Relaxed structures: YbPdZn

Films of YbPdZn with (001) faces were cut to different thicknesses. Each has the bulk's composition, and bare surfaces. The in-plane lattice was held at the bulk's, and all atoms relaxed.

YbPdZn (Pnma), relaxed in r2SCAN:
{"group": "Pnma", "cell": {"a": 6.928, "b": 4.266, "c": 7.813}, "sites": [["Pd", "4c", 0.2217, 0.75, 0.6095], ["Yb", "4c", 0.0196, 0.25, 0.8088], ["Zn", "4c", 0.1602, 0.25, 0.428]]}

YbPdZn (Pnma), relaxed in PBEsol:
{"group": "Pnma", "cell": {"a": 6.849, "b": 4.22, "c": 7.785}, "sites": [["Pd", "4c", 0.2241, 0.75, 0.612], ["Yb", "4c", 0.0211, 0.25, 0.8101], ["Zn", "4c", 0.1576, 0.25, 0.4294]]}

The (001) surface of YbPdZn (Pnma), 3.9 Å film, relaxed in r2SCAN:
6
Lattice="6.9278 0 0 0 4.267 0 0 0 15.9563" pbc="T T F"
Yb 0.183 1.067 6.558
Pd 5.198 3.2 7.13
Zn 4.2 1.067 7.943
Zn 2.728 3.2 8.013
Pd 1.73 1.067 8.827
Yb 6.745 3.2 9.399

The (001) surface of YbPdZn (Pnma), 3.9 Å film, relaxed in PBEsol:
6
Lattice="6.8491 0 0 0 4.22 0 0 0 15.9563" pbc="T T F"
Yb 0.203 1.055 6.568
Pd 5.152 3.165 7.11
Zn 4.162 1.055 7.971
Zn 2.687 3.165 7.985
Pd 1.698 1.055 8.847
Yb 6.646 3.165 9.388

The (001) surface of YbPdZn (Pnma), 7.8 Å film, relaxed in r2SCAN:
12
Lattice="6.9278 0 0 0 4.267 0 0 0 19.849" pbc="T T F"
Yb 0.059 1.067 6.564
Pd 5.056 3.2 7.217
Zn 2.487 3.2 7.524
Zn 4.49 1.067 8.477
Pd 1.888 1.067 8.818
Yb 6.803 3.2 9.437
Yb 3.34 3.2 10.411
Pd 5.352 1.067 11.031
Zn 1.026 1.067 11.372
Zn 5.951 3.2 12.325
Pd 1.592 3.2 12.632
Yb 3.523 1.067 13.285

The (001) surface of YbPdZn (Pnma), 7.8 Å film, relaxed in PBEsol:
12
Lattice="6.8491 0 0 0 4.22 0 0 0 19.849" pbc="T T F"
Yb 0.073 1.055 6.582
Pd 5.021 3.165 7.193
Zn 2.476 3.165 7.544
Zn 4.424 1.055 8.47
Pd 1.846 1.055 8.847
Yb 6.707 3.165 9.429
Yb 3.283 3.165 10.42
Pd 5.271 1.055 11.002
Zn 0.999 1.055 11.379
Zn 5.901 3.165 12.305
Pd 1.597 3.165 12.656
Yb 3.498 1.055 13.267

The (001) surface of YbPdZn (Pnma), 11.7 Å film, relaxed in r2SCAN:
18
Lattice="6.9278 0 0 0 4.267 0 0 0 23.7417" pbc="T T F"
Yb 0.038 1.067 6.564
Pd 5.04 3.2 7.222
Zn 2.47 3.2 7.468
Zn 4.508 1.067 8.478
Pd 1.895 1.067 8.778
Yb 6.794 3.2 9.469
Yb 3.334 3.2 10.385
Pd 5.374 1.067 11.008
Zn 1.102 1.067 11.302
Zn 5.826 3.2 12.439
Pd 1.554 3.2 12.734
Yb 3.593 1.067 13.357
Yb 0.134 1.067 14.273
Pd 5.033 3.2 14.964
Zn 2.42 3.2 15.264
Zn 4.458 1.067 16.273
Pd 1.887 1.067 16.519
Yb 6.89 3.2 17.177

The (001) surface of YbPdZn (Pnma), 11.7 Å film, relaxed in PBEsol:
18
Lattice="6.8491 0 0 0 4.22 0 0 0 23.7417" pbc="T T F"
Yb 0.067 1.055 6.586
Pd 5.023 3.165 7.206
Zn 2.474 3.165 7.5
Zn 4.449 1.055 8.474
Pd 1.862 1.055 8.812
Yb 6.71 3.165 9.464
Yb 3.286 3.165 10.403
Pd 5.298 1.055 10.987
Zn 1.07 1.055 11.318
Zn 5.779 3.165 12.423
Pd 1.551 3.165 12.755
Yb 3.563 1.055 13.339
Yb 0.139 1.055 14.277
Pd 4.987 3.165 14.93
Zn 2.4 3.165 15.267
Zn 4.375 1.055 16.241
Pd 1.826 1.055 16.536
Yb 6.783 3.165 17.155

The (001) surface of YbPdZn (Pnma), 15.6 Å film, relaxed in r2SCAN:
24
Lattice="6.9278 0 0 0 4.267 0 0 0 27.6344" pbc="T T F"
Yb 0.055 1.067 6.549
Pd 5.054 3.2 7.209
Zn 2.481 3.2 7.482
Zn 4.511 1.067 8.466
Pd 1.903 1.067 8.781
Yb 6.795 3.2 9.449
Yb 3.336 3.2 10.398
Pd 5.375 1.067 11
Zn 1.103 1.067 11.292
Zn 5.819 3.2 12.421
Pd 1.539 3.2 12.721
Yb 3.595 1.067 13.38
Yb 0.131 1.067 14.255
Pd 5.003 3.2 14.913
Zn 2.355 3.2 15.213
Zn 4.566 1.067 16.342
Pd 1.911 1.067 16.634
Yb 6.799 3.2 17.237
Yb 3.331 3.2 18.185
Pd 5.367 1.067 18.853
Zn 1.048 1.067 19.168
Zn 5.945 3.2 20.152
Pd 1.591 3.2 20.426
Yb 3.519 1.067 21.085

The (001) surface of YbPdZn (Pnma), 15.6 Å film, relaxed in PBEsol:
24
Lattice="6.8491 0 0 0 4.22 0 0 0 27.6344" pbc="T T F"
Yb 0.073 1.055 6.579
Pd 5.027 3.165 7.2
Zn 2.476 3.165 7.517
Zn 4.447 1.055 8.472
Pd 1.862 1.055 8.819
Yb 6.706 3.165 9.453
Yb 3.281 3.165 10.419
Pd 5.293 1.055 10.987
Zn 1.065 1.055 11.314
Zn 5.768 3.165 12.413
Pd 1.534 3.165 12.745
Yb 3.561 1.055 13.367
Yb 0.137 1.055 14.268
Pd 4.959 3.165 14.889
Zn 2.343 3.165 15.221
Zn 4.49 1.055 16.32
Pd 1.868 1.055 16.647
Yb 6.706 3.165 17.215
Yb 3.281 3.165 18.181
Pd 5.287 1.055 18.815
Zn 1.023 1.055 19.162
Zn 5.901 3.165 20.117
Pd 1.603 3.165 20.434
Yb 3.498 1.055 21.055
